Relaxed structures: MnFe2CoNi8

A uniaxial stress strained MnFe2CoNi8 along [001]. Positive strain is tensile. Indices refer to the conventional cell of the ordered crystal (P4/mmm). The atoms and the rest of the lattice relaxed, so that the only stress is the imposed one.

MnFe2CoNi8 (P4/mmm), -1.5% uniaxial strain along [001], spin-polarized, relaxed in PBE (Quantum ESPRESSO):
{"group": "P4/mmm", "cell": {"a": 3.563, "c": 10.534}, "sites": [["Co", "1c", 0.5, 0.5, 0], ["Fe", "2g", 0, 0, 0.3332], ["Mn", "1a", 0, 0, 0], ["Ni", "2e", 0, 0.5, 0.5], ["Ni", "2h", 0.5, 0.5, 0.3357], ["Ni", "4i", 0, 0.5, 0.1694]]}

MnFe2CoNi8 (P4/mmm), -3% uniaxial strain along [001], spin-polarized, relaxed in PBE (Quantum ESPRESSO):
{"group": "P4/mmm", "cell": {"a": 3.584, "c": 10.374}, "sites": [["Co", "1c", 0.5, 0.5, 0], ["Fe", "2g", 0, 0, 0.3334], ["Mn", "1a", 0, 0, 0], ["Ni", "2e", 0, 0.5, 0.5], ["Ni", "2h", 0.5, 0.5, 0.3357], ["Ni", "4i", 0, 0.5, 0.1695]]}

MnFe2CoNi8 (P4/mmm), -4.5% uniaxial strain along [001], spin-polarized, relaxed in PBE (Quantum ESPRESSO):
{"group": "P4/mmm", "cell": {"a": 3.608, "c": 10.213}, "sites": [["Co", "1c", 0.5, 0.5, 0], ["Fe", "2g", 0, 0, 0.3334], ["Mn", "1a", 0, 0, 0], ["Ni", "2e", 0, 0.5, 0.5], ["Ni", "2h", 0.5, 0.5, 0.3357], ["Ni", "4i", 0, 0.5, 0.1695]]}

MnFe2CoNi8 (P4/mmm), -4.5% uniaxial strain along [001], other dimensions held, spin-polarized, relaxed in PBE (Quantum ESPRESSO):
{"group": "P4/mmm", "cell": {"a": 3.543, "c": 10.213}, "sites": [["Co", "1c", 0.5, 0.5, 0], ["Fe", "2g", 0, 0, 0.3334], ["Mn", "1a", 0, 0, 0], ["Ni", "2e", 0, 0.5, 0.5], ["Ni", "2h", 0.5, 0.5, 0.3355], ["Ni", "4i", 0, 0.5, 0.1692]]}
